Relaxed structures: Ti4Fe3Ni

In Ti4Fe3Ni, one Ti atom in 16 (next to 8 Fe) was replaced by Zr or Ta. All runs used one cell of 32 atoms, in which the atoms and the lattice relaxed.

Ti4Fe3Ni (Pmmm), relaxed in r2SCAN:
{"group": "Pmmm", "cell": {"a": 2.949, "b": 4.178, "c": 8.332}, "sites": [["Fe", "1f", 0.5, 0.5, 0], ["Fe", "2s", 0.5, 0, 0.2495], ["Ni", "1h", 0.5, 0.5, 0.5], ["Ti", "1a", 0, 0, 0], ["Ti", "1c", 0, 0, 0.5], ["Ti", "2r", 0, 0.5, 0.2462]]}

Ti4Fe3Ni (Pmmm), relaxed in PBEsol:
{"group": "Pmmm", "cell": {"a": 2.921, "b": 4.159, "c": 8.278}, "sites": [["Fe", "1f", 0.5, 0.5, 0], ["Fe", "2s", 0.5, 0, 0.2496], ["Ni", "1h", 0.5, 0.5, 0.5], ["Ti", "1a", 0, 0, 0], ["Ti", "1c", 0, 0, 0.5], ["Ti", "2r", 0, 0.5, 0.2456]]}

Ti4Fe3Ni (Pmmm), relaxed in HSE06:
{"group": "Pmmm", "cell": {"a": 2.95, "b": 4.165, "c": 8.323}, "sites": [["Fe", "1f", 0.5, 0.5, 0], ["Fe", "2s", 0.5, 0, 0.2488], ["Ni", "1h", 0.5, 0.5, 0.5], ["Ti", "1a", 0, 0, 0], ["Ti", "1c", 0, 0, 0.5], ["Ti", "2r", 0, 0.5, 0.2463]]}

Zr substituting for Ti (next to 8 Fe) in Ti4Fe3Ni (Pmmm), 1 in 16, relaxed in r2SCAN:
{"group": "Fmmm", "cell": {"a": 8.391, "b": 11.871, "c": 16.741}, "sites": [["Fe", "16m", 0, 0.1243, 0.3748], ["Fe", "16m", 0, 0.1275, 0.1276], ["Fe", "16o", 0.2451, 0.1269, 0.5], ["Ni", "16k", 0.25, 0.1273, 0.25], ["Ti", "4b", 0, 0, 0.5], ["Ti", "8c", 0, 0.25, 0.25], ["Ti", "8h", 0, 0.2467, 0.5], ["Ti", "8i", 0, 0, 0.2496], ["Ti", "16j", 0.25, 0.25, 0.123], ["Ti", "16n", 0.2458, 0, 0.3748], ["Zr", "4a", 0, 0, 0]]}

Zr substituting for Ti (next to 8 Fe) in Ti4Fe3Ni (Pmmm), 1 in 16, relaxed in PBEsol:
{"group": "Fmmm", "cell": {"a": 8.353, "b": 11.744, "c": 16.644}, "sites": [["Fe", "16m", 0, 0.1243, 0.3748], ["Fe", "16m", 0, 0.1276, 0.1277], ["Fe", "16o", 0.2448, 0.1269, 0.5], ["Ni", "16k", 0.25, 0.1265, 0.25], ["Ti", "4b", 0, 0, 0.5], ["Ti", "8c", 0, 0.25, 0.25], ["Ti", "8h", 0, 0.2466, 0.5], ["Ti", "8i", 0, 0, 0.2497], ["Ti", "16j", 0.25, 0.25, 0.1229], ["Ti", "16n", 0.2458, 0, 0.3753], ["Zr", "4a", 0, 0, 0]]}

Zr substituting for Ti (next to 8 Fe) in Ti4Fe3Ni (Pmmm), 1 in 16, relaxed in HSE06:
{"group": "Fmmm", "cell": {"a": 8.367, "b": 11.877, "c": 16.717}, "sites": [["Fe", "16m", 0, 0.1245, 0.3754], ["Fe", "16m", 0, 0.1274, 0.1272], ["Fe", "16o", 0.2456, 0.1268, 0.5], ["Ni", "16k", 0.25, 0.1272, 0.25], ["Ti", "4b", 0, 0, 0.5], ["Ti", "8c", 0, 0.25, 0.25], ["Ti", "8h", 0, 0.247, 0.5], ["Ti", "8i", 0, 0, 0.2498], ["Ti", "16j", 0.25, 0.25, 0.1231], ["Ti", "16n", 0.2458, 0, 0.3747], ["Zr", "4a", 0, 0, 0]]}

Ta substituting for Ti (next to 8 Fe) in Ti4Fe3Ni (Pmmm), 1 in 16, relaxed in r2SCAN:
{"group": "Fmmm", "cell": {"a": 8.378, "b": 11.806, "c": 16.719}, "sites": [["Fe", "16m", 0, 0.1249, 0.3754], ["Fe", "16m", 0, 0.1253, 0.1249], ["Fe", "16o", 0.2494, 0.1252, 0.5], ["Ni", "16k", 0.25, 0.1267, 0.25], ["Ta", "4a", 0, 0, 0], ["Ti", "4b", 0, 0, 0.5], ["Ti", "8c", 0, 0.25, 0.25], ["Ti", "8h", 0, 0.2483, 0.5], ["Ti", "8i", 0, 0, 0.25], ["Ti", "16j", 0.25, 0.25, 0.1233], ["Ti", "16n", 0.2479, 0, 0.3756]]}

Ta substituting for Ti (next to 8 Fe) in Ti4Fe3Ni (Pmmm), 1 in 16, relaxed in PBEsol:
{"group": "Fmmm", "cell": {"a": 8.34, "b": 11.696, "c": 16.62}, "sites": [["Fe", "16m", 0, 0.125, 0.3753], ["Fe", "16m", 0, 0.1255, 0.1253], ["Fe", "16o", 0.2491, 0.1254, 0.5], ["Ni", "16k", 0.25, 0.1261, 0.25], ["Ta", "4a", 0, 0, 0], ["Ti", "4b", 0, 0, 0.5], ["Ti", "8c", 0, 0.25, 0.25], ["Ti", "8h", 0, 0.2483, 0.5], ["Ti", "8i", 0, 0, 0.2501], ["Ti", "16j", 0.25, 0.25, 0.1231], ["Ti", "16n", 0.2479, 0, 0.376]]}

Ta substituting for Ti (next to 8 Fe) in Ti4Fe3Ni (Pmmm), 1 in 16, relaxed in HSE06:
{"group": "Fmmm", "cell": {"a": 8.352, "b": 11.811, "c": 16.701}, "sites": [["Fe", "16m", 0, 0.125, 0.3759], ["Fe", "16m", 0, 0.1254, 0.1245], ["Fe", "16o", 0.2494, 0.1252, 0.5], ["Ni", "16k", 0.25, 0.1255, 0.25], ["Ta", "4a", 0, 0, 0], ["Ti", "4b", 0, 0, 0.5], ["Ti", "8c", 0, 0.25, 0.25], ["Ti", "8h", 0, 0.2481, 0.5], ["Ti", "8i", 0, 0, 0.25], ["Ti", "16j", 0.25, 0.25, 0.1235], ["Ti", "16n", 0.2475, 0, 0.3755]]}
